Relaxed structures: Cu6MgGe

The Ge and Mg atoms of Cu6MgGe were arranged in different patterns on the sites that they share. All patterns used one cell of 24 atoms with 6 of these sites, and the atoms and the lattice relaxed.

Cu6MgGe (Cmmm), P4/mmm order, relaxed in r2SCAN:
{"group": "Cmmm", "cell": {"a": 5.371, "b": 5.373, "c": 7.003}, "sites": [["Cu", "2a", 0, 0, 0], ["Cu", "2d", 0, 0, 0.5], ["Cu", "8m", 0.25, 0.25, 0.2593], ["Ge", "2c", 0, 0.5, 0.5], ["Mg", "2b", 0, 0.5, 0]]}

Cu6MgGe (Cmmm), P4/mmm order, relaxed in PBEsol:
{"group": "Cmmm", "cell": {"a": 5.31, "b": 5.314, "c": 7.08}, "sites": [["Cu", "2a", 0, 0, 0], ["Cu", "2d", 0, 0, 0.5], ["Cu", "8m", 0.25, 0.25, 0.2588], ["Ge", "2c", 0, 0.5, 0.5], ["Mg", "2b", 0, 0.5, 0]]}

Cu6MgGe (Cmmm), Cmmm order, relaxed in PBEsol:
{"group": "Cmmm", "cell": {"a": 5.263, "b": 15.779, "c": 7.194}, "sites": [["Cu", "2b", 0, 0.5, 0], ["Cu", "2c", 0, 0.5, 0.5], ["Cu", "4i", 0, 0.1647, 0], ["Cu", "4j", 0, 0.1654, 0.5], ["Cu", "8m", 0.25, 0.25, 0.2647], ["Cu", "16r", 0.25, 0.0835, 0.2467], ["Ge", "2a", 0, 0, 0], ["Ge", "4j", 0, 0.3403, 0.5], ["Mg", "2d", 0, 0, 0.5], ["Mg", "4i", 0, 0.3268, 0]]}

Cu6MgGe (Amm2), relaxed in PBEsol:
{"group": "Amm2", "cell": {"a": 7.437, "b": 5.176, "c": 15.52}, "sites": [["Cu", "2a", 0, 0, 0.0007], ["Cu", "2a", 0, 0, 0.3364], ["Cu", "2a", 0, 0, 0.6613], ["Cu", "2b", 0.5, 0, 0.0034], ["Cu", "2b", 0.5, 0, 0.3344], ["Cu", "2b", 0.5, 0, 0.6634], ["Cu", "8f", 0.2482, 0.249, 0.4185], ["Cu", "8f", 0.2542, 0.2495, 0.249], ["Cu", "8f", 0.255, 0.2491, 0.5826], ["Ge", "2a", 0, 0, 0.5009], ["Ge", "2b", 0.5, 0, 0.1704], ["Ge", "2b", 0.5, 0, 0.4951], ["Mg", "2a", 0, 0, 0.1688], ["Mg", "2a", 0, 0, 0.8294], ["Mg", "2b", 0.5, 0, 0.8353]]}
